Relaxed structures: WMo

The outermost plane of Mo on both faces of a (100) film of WMo was replaced by Nb, Ta or Re. The film has 10 atoms in its cell. They relaxed, at the in-plane lattice that an earlier step gave it.

A (100) film of WMo, about 8 Å thick, relaxed in PBE (GPAW):
10
Lattice="4.4701 0 0 0 4.496 0 0 0 19.3505" pbc="T T F"
Mo 2.235 0 6.636
W 0 2.248 6.674
W 0 0 8.072
Mo 2.235 2.248 8.055
Mo 2.235 0 9.675
W 0 2.248 9.675
W 0 0 11.279
Mo 2.235 2.248 11.296
Mo 2.235 0 12.715
W 0 2.248 12.676

A (100) film of WMo, about 8 Å thick, with Nb for the outermost Mo, relaxed in PBE (GPAW):
10
Lattice="4.4701 0 0 0 4.496 0 0 0 19.0762" pbc="T T F"
Nb 2.235 0 6.325
W 0 2.248 6.563
W 0 0 7.937
Mo 2.235 2.248 7.925
Mo 2.235 0 9.538
W 0 2.248 9.538
W 0 0 11.139
Mo 2.235 2.248 11.151
W 0 2.248 12.513
Nb 2.235 0 12.751

A (100) film of WMo, about 8 Å thick, with Ta for the outermost Mo, relaxed in PBE (GPAW):
10
Lattice="4.4701 0 0 0 4.496 0 0 0 19.0762" pbc="T T F"
Ta 2.235 0 6.347
W 0 2.248 6.561
W 0 0 7.939
Mo 2.235 2.248 7.922
Mo 2.235 0 9.538
W 0 2.248 9.538
W 0 0 11.138
Mo 2.235 2.248 11.155
W 0 2.248 12.515
Ta 2.235 0 12.729

A (100) film of WMo, about 8 Å thick, with Re for the outermost Mo, relaxed in PBE (GPAW):
10
Lattice="4.4701 0 0 0 4.496 0 0 0 19.0762" pbc="T T F"
W 0 2.248 6.515
Re 2.235 0 6.567
W 0 0 7.931
Mo 2.235 2.248 7.91
Mo 2.235 0 9.538
W 0 2.248 9.538
W 0 0 11.146
Mo 2.235 2.248 11.167
Re 2.235 0 12.509
W 0 2.248 12.561
